Relaxed structures: In4NP3

Films of In4NP3 with (11-20) faces were cut to different thicknesses. Each has the bulk's composition, and bare surfaces. Indices refer to the conventional cell of the ordered crystal (R3m). On the cubic axes of the simpler crystal in which N and P aren't told apart, (11-20) is of the type {110}. The in-plane lattice was held at the bulk's, and all atoms relaxed.

The (11-20) surface of In4NP3 (R3m), 4.1 Å film, relaxed in PBE:
16
Lattice="13.5088 0 0 -1.2214 6.9286 0 0 0 15.031" pbc="T T F"
P 10.491 3.217 6.114
P 6.748 5.204 6.112
P 0.801 1.257 6.196
In 12.848 3.147 7.08
In 9.085 5.101 7.125
N 3.227 6.724 7.199
In 3.107 1.398 7.259
In 5.304 6.863 7.382
In 5.914 3.399 7.649
N 3.838 3.26 7.832
In 2.496 4.862 7.772
In 9.696 1.637 7.906
In 12.238 6.611 7.951
P 0.19 4.722 8.835
P 7.359 1.74 8.919
P 9.881 6.681 8.917

The (11-20) surface of In4NP3 (R3m), 6.1 Å film, relaxed in PBE:
24
Lattice="13.5088 0 0 -1.2214 6.9286 0 0 0 17.0619" pbc="T T F"
P 10.429 2.975 6.15
P 0.823 1.253 6.191
P 6.531 4.694 6.174
In 12.885 3.264 6.714
In 9.005 4.995 6.734
N 3.147 6.706 6.834
In 5.242 6.772 6.788
In 3.234 1.572 6.984
In 0.181 0.209 8.531
P 7.378 1.515 8.531
In 9.911 1.988 8.531
N 3.739 3.18 8.531
In 5.916 3.641 8.531
P 0.192 4.879 8.531
In 2.736 5.297 8.531
P 9.898 6.634 8.531
In 3.234 1.572 10.078
N 3.147 6.706 10.228
In 12.885 3.264 10.348
In 9.005 4.995 10.328
In 5.242 6.772 10.274
P 0.823 1.253 10.87
P 10.429 2.975 10.912
P 6.531 4.694 10.888

The (11-20) surface of In4NP3 (R3m), 8.1 Å film, relaxed in PBE:
32
Lattice="13.5088 0 0 -1.2214 6.9286 0 0 0 19.0929" pbc="T T F"
P 0.875 1.258 6.126
P 10.439 2.975 6.102
P 6.496 4.711 6.088
In 12.887 3.194 6.811
In 8.954 4.933 6.773
In 5.246 6.734 6.93
N 3.149 6.722 7.067
In 3.172 1.559 7.204
In 0.118 0.061 8.29
In 9.855 1.894 8.377
In 5.894 3.587 8.369
P 9.871 6.579 8.491
P 7.325 1.478 8.613
N 3.743 3.158 8.598
P 0.177 4.797 8.609
In 2.732 5.253 8.581
P 0.788 1.332 10.484
In 3.343 1.789 10.512
P 6.715 4.942 10.48
N 3.132 6.622 10.495
P 10.481 3.115 10.602
In 6.504 0.123 10.724
In 9.245 5.358 10.716
In -0.493 3.525 10.803
In 2.562 5.024 11.889
N 3.759 3.258 12.026
In 5.857 3.27 12.163
In 9.565 1.469 12.32
In 12.277 6.658 12.282
P 7.107 1.246 13.005
P 0.264 4.722 12.966
P 9.829 6.44 12.991

The (11-20) surface of In4NP3 (R3m), 10.2 Å film, relaxed in PBE:
40
Lattice="13.5088 0 0 -1.2214 6.9286 0 0 0 21.1238" pbc="T T F"
P 10.427 2.935 6.065
P 6.449 4.637 6.11
P 0.89 1.235 6.168
In 12.878 3.176 6.736
In 8.932 4.888 6.713
In 5.187 6.68 6.869
N 3.112 6.708 7.142
In 3.159 1.553 7.291
In 0.128 0.07 8.367
In 9.846 1.871 8.364
In 5.894 3.573 8.44
P 9.863 6.561 8.412
P 7.322 1.454 8.49
P 0.202 4.806 8.487
N 3.74 3.151 8.731
In 2.731 5.287 8.745
In 6.532 0.118 10.562
P 0.812 1.301 10.562
In 3.396 1.848 10.562
P 10.472 3.082 10.562
In -0.515 3.497 10.562
P 6.638 4.857 10.562
In 9.188 5.304 10.562
N 3.148 6.591 10.562
N 3.74 3.151 12.393
In 2.731 5.287 12.379
P 7.322 1.454 12.634
P 0.202 4.806 12.637
In 5.894 3.573 12.684
P 9.863 6.561 12.712
In 0.128 0.07 12.757
In 9.846 1.871 12.76
In 3.159 1.553 13.833
N 3.112 6.708 13.982
In 5.187 6.68 14.255
In 12.878 3.176 14.387
In 8.932 4.888 14.411
P 0.89 1.235 14.956
P 6.449 4.637 15.014
P 10.427 2.935 15.059
